Relaxed structures: BaI2

One point defect at a time was put into BaI2: I vacancy (4-fold site); Ba vacancy (site 2 of 2); Ba interstitial. The perfect cell has 27 atoms. Its lattice was held, and the atoms relaxed.

BaI2 (P31m), relaxed in PBE (GPAW):
{"group": "P31m", "cell": {"a": 9.255, "c": 5.266}, "sites": [["Ba", "1a", 0, 0, 0.5003], ["Ba", "2b", "1/3", "2/3", 0.9995], ["I", "3c", 0, 0.4069, 0.5], ["I", "3c", 0, 0.7429, 0.0002]]}

A neutral I vacancy (4-fold site) in BaI2 (P31m), 27-atom cell, spin-polarized, relaxed in PBE (GPAW):
26
Lattice="4.6276 -8.0152 -5.2665 -9.2552 0 -5.2665 4.6276 8.0152 -5.2665" pbc="T T T"
Ba -0.051 0.089 -13.161
I -1.256 -2.048 -10.534
I 2.401 0.063 -10.534
I -1.204 2.085 -10.447
I -2.96 -4.734 -8.003
I 5.58 0.196 -8.003
Ba 0.015 -0.025 -7.881
I -2.772 4.801 -7.87
I 1.941 -3.362 -7.85
I -3.776 0.045 -7.812
I 1.849 3.293 -7.812
Ba 0.288 -5.409 -5.262
Ba 4.54 -2.954 -5.262
Ba -4.607 -2.661 -5.318
I -1.156 -2.148 -5.263
I 2.438 -0.073 -5.263
I -1.183 2.048 -5.283
Ba -4.621 2.685 -5.334
Ba 4.608 2.659 -5.318
Ba -0.014 5.344 -5.334
I -6.915 0.027 -5.244
I 3.434 6.002 -5.244
I 1.938 -3.356 -2.691
Ba -0.023 0.04 -2.621
I -3.695 0.099 -2.592
I 1.762 3.25 -2.592

A neutral Ba vacancy (site 2 of 2) in BaI2 (P31m), 27-atom cell, spin-polarized, relaxed in PBE (GPAW):
{"group": "R3", "cell": {"a": 16.03, "c": 15.799}, "sites": [["Ba", "3a", 0, 0, 0.0156], ["Ba", "3a", 0, 0, 0.693], ["Ba", "9b", 0.019, 0.3359, 0.4998], ["Ba", "9b", 0.0216, 0.6788, 0.9863], ["I", "9b", 0.0626, 0.8301, 0.4975], ["I", "9b", 0.0667, 0.885, 0.8509], ["I", "9b", 0.0672, 0.858, 0.153], ["I", "9b", 0.1616, 0.4307, 0.9904], ["I", "9b", 0.1741, 0.4087, 0.6866], ["I", "9b", 0.1796, 0.4286, 0.3214]]}

A neutral Ba interstitial in BaI2 (P31m), 27-atom cell, relaxed in PBE (GPAW):
28
Lattice="4.6276 -8.0152 -5.2665 -9.2552 0 -5.2665 4.6276 8.0152 -5.2665" pbc="T T T"
Ba -0.074 0.108 -13.114
I -1.577 -1.979 -10.676
Ba -0.056 -5.246 -10.543
I 2.457 -0.275 -10.43
I -1.165 2.155 -10.397
Ba -4.692 -2.601 -9.362
Ba 4.563 -2.601 -8.085
I 2.101 3.002 -7.989
I -3.231 4.745 -7.992
I 1.194 -3.288 -7.922
I 5.654 0.658 -7.923
Ba -0.091 0.042 -7.847
I -2.663 -4.911 -7.698
I -3.705 0.31 -7.699
Ba -0.061 5.414 -6.744
Ba -4.693 -2.602 -5.452
I 3.547 -5.609 -5.41
I 2.466 -0.217 -5.409
Ba -0.045 -5.293 -5.275
Ba 4.538 2.735 -5.276
I -1.026 2.426 -5.164
I 3.008 6.076 -5.166
I -1.321 -1.927 -5.129
I -6.962 -0.017 -5.132
I -3.687 0.48 -2.723
I 2.216 2.841 -2.657
Ba -0.026 0.061 -2.581
I 1.549 -3.204 -2.432
